Relaxed structures: ZrHfTi2O8

In ZrHfTi2O8, every Hf atom was replaced by Si, Ge or Nb. Each began in the structure of ZrHfTi2O8, and the atoms and the lattice relaxed within its symmetry.

ZrTi2SiO8 (P-1), unstable to distortion according to a learned potential, relaxed in PBE (VASP):
{"group": "P-1", "cell": {"a": 4.627, "b": 5.459, "c": 5.471, "alpha": 66.53, "beta": 89.6, "gamma": 89.44}, "sites": [["O", "2i", 0.1884, 0.1276, 0.6598], ["O", "2i", 0.2184, 0.6602, 0.1324], ["O", "2i", 0.3069, 0.1786, 0.1391], ["O", "2i", 0.3319, 0.6344, 0.6766], ["Si", "1e", 0.5, 0.5, 0], ["Ti", "1a", 0, 0, 0], ["Ti", "1f", 0.5, 0, 0.5], ["Zr", "1g", 0, 0.5, 0.5]]}

ZrTi2GeO8 (P-1), unstable to distortion according to a learned potential, relaxed in PBE (VASP):
{"group": "P-1", "cell": {"a": 4.677, "b": 5.553, "c": 5.568, "alpha": 66.47, "beta": 89.44, "gamma": 89.25}, "sites": [["Ge", "1e", 0.5, 0.5, 0], ["O", "2i", 0.1952, 0.1328, 0.6652], ["O", "2i", 0.2071, 0.6625, 0.1354], ["O", "2i", 0.3002, 0.1628, 0.1524], ["O", "2i", 0.3264, 0.6471, 0.6598], ["Ti", "1a", 0, 0, 0], ["Ti", "1f", 0.5, 0, 0.5], ["Zr", "1g", 0, 0.5, 0.5]]}

ZrTi2GeO8 (P-1), held on the lattice of ZrHfTi2O8, relaxed in PBE (VASP):
{"group": "P-1", "cell": {"a": 4.782, "b": 5.662, "c": 5.677, "alpha": 66.61, "beta": 89.9, "gamma": 89.89}, "sites": [["Ge", "1e", 0.5, 0.5, 0], ["O", "2i", 0.1927, 0.135, 0.6657], ["O", "2i", 0.2033, 0.6638, 0.1373], ["O", "2i", 0.3041, 0.1634, 0.1536], ["O", "2i", 0.3267, 0.6488, 0.6605], ["Ti", "1a", 0, 0, 0], ["Ti", "1f", 0.5, 0, 0.5], ["Zr", "1g", 0, 0.5, 0.5]]}
